Relaxed structures: Pd3InSn2

Films of Pd3InSn2 were cut with (100) or (110) faces. Each has the bulk's composition, and bare surfaces. Indices refer to the conventional cell of the ordered crystal (Cmcm). On the hexagonal axes of the simpler crystal in which In and Sn aren't told apart, (100) is of the type {11-20} and (110) is of the type {11-20}. The in-plane lattice was held at the bulk's, and all atoms relaxed.

Pd3InSn2 (Cmcm), relaxed in PBEsol:
{"group": "Cmcm", "cell": {"a": 12.335, "b": 6.978, "c": 5.509}, "sites": [["In", "4c", 0, 0.3421, 0.75], ["Pd", "4a", 0, 0, 0], ["Pd", "8e", 0.1706, 0.5, 0], ["Sn", "8g", 0.1644, 0.1662, 0.25]]}

The (100) surface of Pd3InSn2 (Cmcm), 12.2 Å film, relaxed in r2SCAN:
24
Lattice="7.0153 0.0008 0 -0.0006 5.5661 0 0 0 23.2768" pbc="T T F"
Pd 0 0 6.543
Sn 2.277 1.392 6.543
Pd 0 2.783 6.543
Sn 4.738 4.175 6.543
Pd 3.508 0 8.509
Pd 3.507 2.783 8.509
In 5.922 1.392 8.572
In 1.092 4.175 8.572
Sn 2.32 1.392 10.53
Sn 4.695 4.175 10.53
Pd 0 0 10.722
Pd 0 2.783 10.722
Pd 3.508 0 12.555
Pd 3.507 2.783 12.555
Sn 5.827 1.392 12.747
Sn 1.187 4.175 12.747
In 2.415 1.392 14.704
In 4.6 4.175 14.704
Pd 0 0 14.768
Pd 0 2.783 14.768
Pd 3.508 0 16.734
Sn 5.785 1.392 16.733
Pd 3.507 2.783 16.734
Sn 1.23 4.175 16.733

The (100) surface of Pd3InSn2 (Cmcm), 12.2 Å film, relaxed in PBEsol:
24
Lattice="6.9765 0.0007 0 -0.0006 5.5092 0 0 0 23.2768" pbc="T T F"
Pd 0 0 6.544
Pd 0 2.755 6.544
Sn 2.262 1.378 6.565
Sn 4.713 4.132 6.565
Pd 3.488 0 8.524
Pd 3.488 2.755 8.524
In 5.895 1.378 8.58
In 1.081 4.132 8.58
Sn 2.311 1.378 10.537
Sn 4.665 4.132 10.537
Pd 0 0 10.721
Pd 0 2.755 10.721
Pd 3.488 0 12.556
Pd 3.488 2.755 12.556
Sn 5.8 1.378 12.74
Sn 1.176 4.132 12.74
In 2.407 1.378 14.697
In 4.569 4.132 14.697
Pd 0 0 14.753
Pd 0 2.755 14.753
Pd 3.488 0 16.733
Sn 5.751 1.378 16.712
Pd 3.488 2.755 16.733
Sn 1.225 4.132 16.712

The (110) surface of Pd3InSn2 (Cmcm), 12.2 Å film, relaxed in r2SCAN:
24
Lattice="7.1135 0.0004 0 -0.0003 5.5661 0 0 0 23.2283" pbc="T T F"
Sn 4.735 1.39 6.557
Pd 6.996 2.786 6.641
In 2.194 4.173 6.606
Pd 6.996 5.561 6.641
Pd 3.509 0.006 8.541
Sn 1.122 1.39 8.537
Pd 3.509 2.774 8.541
Sn 5.842 4.173 8.595
In 4.758 1.39 10.59
Pd 0.012 2.794 10.596
Sn 2.378 4.173 10.61
Pd 0.012 5.552 10.596
Pd 3.517 0.011 12.632
Sn 1.15 1.39 12.618
Pd 3.517 2.769 12.632
In 5.885 4.173 12.639
Sn 4.8 1.39 14.633
Pd 0.02 2.789 14.687
Sn 2.407 4.173 14.692
Pd 0.02 5.557 14.687
Pd 3.647 0.002 16.587
In 1.335 1.39 16.622
Pd 3.646 2.778 16.587
Sn 5.907 4.173 16.671

The (110) surface of Pd3InSn2 (Cmcm), 12.2 Å film, relaxed in PBEsol:
24
Lattice="7.0859 0.0004 0 -0.0003 5.5092 0 0 0 23.2283" pbc="T T F"
Sn 4.7 1.376 6.59
Pd 6.953 2.758 6.646
In 2.171 4.13 6.646
Pd 6.953 5.503 6.646
Sn 1.115 1.376 8.536
Pd 3.489 0.005 8.569
Pd 3.488 2.747 8.569
Sn 5.815 4.13 8.61
In 4.739 1.376 10.605
Pd 0.015 2.764 10.587
Sn 2.368 4.13 10.627
Pd 0.015 5.496 10.587
Pd 3.501 0.01 12.642
Sn 1.147 1.376 12.601
Pd 3.5 2.742 12.642
In 5.862 4.13 12.623
Sn 4.786 1.376 14.619
Pd 0.027 2.759 14.659
Sn 2.4 4.13 14.692
Pd 0.027 5.501 14.659
Pd 3.648 0.003 16.582
In 1.345 1.376 16.582
Pd 3.648 2.748 16.582
Sn 5.901 4.13 16.638
